Relaxed structures: Ru2Ni

In Ru2Ni, every Ni atom was replaced by Co or Pt. Each began in the structure of Ru2Ni, and the atoms and the lattice relaxed within its symmetry.

Ru2Co (P63/mmc), spin-polarized, relaxed in PBEsol (VASP) (doubtful):
{"group": "P6_3/mmc", "cell": {"a": 2.645, "c": 12.277}, "sites": [["Co", "2d", "1/3", "2/3", 0.75], ["Ru", "4f", "1/3", "2/3", 0.0859]]}

Ru2Pt (P63/mmc), relaxed in PBEsol (VASP):
{"group": "P6_3/mmc", "cell": {"a": 2.719, "c": 13.059}, "sites": [["Pt", "2d", "1/3", "2/3", 0.75], ["Ru", "4f", "1/3", "2/3", 0.0772]]}

Ru2Pt (P63/mmc), held on the lattice of Ru2Ni, relaxed in PBEsol (VASP):
{"group": "P6_3/mmc", "cell": {"a": 2.655, "c": 12.297}, "sites": [["Pt", "2d", "1/3", "2/3", 0.75], ["Ru", "4f", "1/3", "2/3", 0.0789]]}
